Relaxed structures: TaGe2

In TaGe2, every Ge atom was replaced by Al, Si or As. Each began in the structure of TaGe2, and the atoms and the lattice relaxed within its symmetry.

TaAl2 (P6222), unstable to distortion according to a learned potential, relaxed in PBEsol:
{"group": "P6_222", "cell": {"a": 4.974, "c": 6.92}, "sites": [["Al", "6j", 0.1721, 0.3443, 0.5], ["Ta", "3d", 0, 0.5, "1/6"]]}

TaAs2 (P6222), relaxed in PBEsol:
{"group": "P6_222", "cell": {"a": 4.863, "c": 7.2}, "sites": [["As", "6j", 0.1647, 0.3293, 0.5], ["Ta", "3d", 0, 0.5, "1/6"]]}

TaSi2 (P6222), held on the lattice of TaGe2, relaxed in PBEsol:
{"group": "P6_222", "cell": {"a": 4.941, "c": 6.73}, "sites": [["Si", "6j", 0.1593, 0.3185, 0.5], ["Ta", "3d", 0, 0.5, "1/6"]]}
